Relaxed structures: IrCo3

Biaxial strain was applied to IrCo3 in the (001) plane. Positive strain is tensile. Indices refer to the conventional cell of the ordered crystal (Imm2). On the hexagonal axes of the simpler crystal in which Co and Ir aren't told apart, (001) is of the type {10-10}. The atoms and the rest of the lattice relaxed, so that the only stress is the imposed one.

IrCo3 (Imm2), spin-polarized, relaxed in PBEsol:
{"group": "Imm2", "cell": {"a": 2.573, "b": 8.139, "c": 4.387}, "sites": [["Co", "2a", 0, 0, 0.0005], ["Co", "4d", 0, 0.2525, 0.3373], ["Ir", "2b", 0, 0.5, 0.9969]]}

IrCo3 (Imm2), -1.6% biaxial strain in the (001) plane, spin-polarized, relaxed in PBEsol:
{"group": "Imm2", "cell": {"a": 2.531, "b": 8.009, "c": 4.438}, "sites": [["Co", "2a", 0, 0, 0.9968], ["Co", "4d", 0, 0.2527, 0.6651], ["Ir", "2b", 0, 0.5, 0.0009]]}

IrCo3 (Imm2), -0.8% biaxial strain in the (001) plane, spin-polarized, relaxed in PBEsol:
{"group": "Imm2", "cell": {"a": 2.552, "b": 8.074, "c": 4.412}, "sites": [["Co", "2a", 0, 0, 0.0018], ["Co", "4d", 0, 0.2526, 0.3362], ["Ir", "2b", 0, 0.5, 0.998]]}

IrCo3 (Imm2), +0.8% biaxial strain in the (001) plane, spin-polarized, relaxed in PBEsol:
{"group": "Imm2", "cell": {"a": 2.593, "b": 8.204, "c": 4.362}, "sites": [["Co", "2a", 0, 0, 0.9993], ["Co", "4d", 0, 0.2524, 0.3385], ["Ir", "2b", 0, 0.5, 0.9959]]}

IrCo3 (Imm2), +1.6% biaxial strain in the (001) plane, spin-polarized, relaxed in PBEsol:
{"group": "Imm2", "cell": {"a": 2.614, "b": 8.269, "c": 4.338}, "sites": [["Co", "2a", 0, 0, 0.998], ["Co", "4d", 0, 0.2524, 0.3396], ["Ir", "2b", 0, 0.5, 0.9949]]}

IrCo3 (Imm2), +1.6% biaxial strain in the (001) plane, other dimensions held, spin-polarized, relaxed in PBEsol:
{"group": "Imm2", "cell": {"a": 2.614, "b": 8.269, "c": 4.387}, "sites": [["Co", "2a", 0, 0, 0.9991], ["Co", "4d", 0, 0.2522, 0.3384], ["Ir", "2b", 0, 0.5, 0.9961]]}
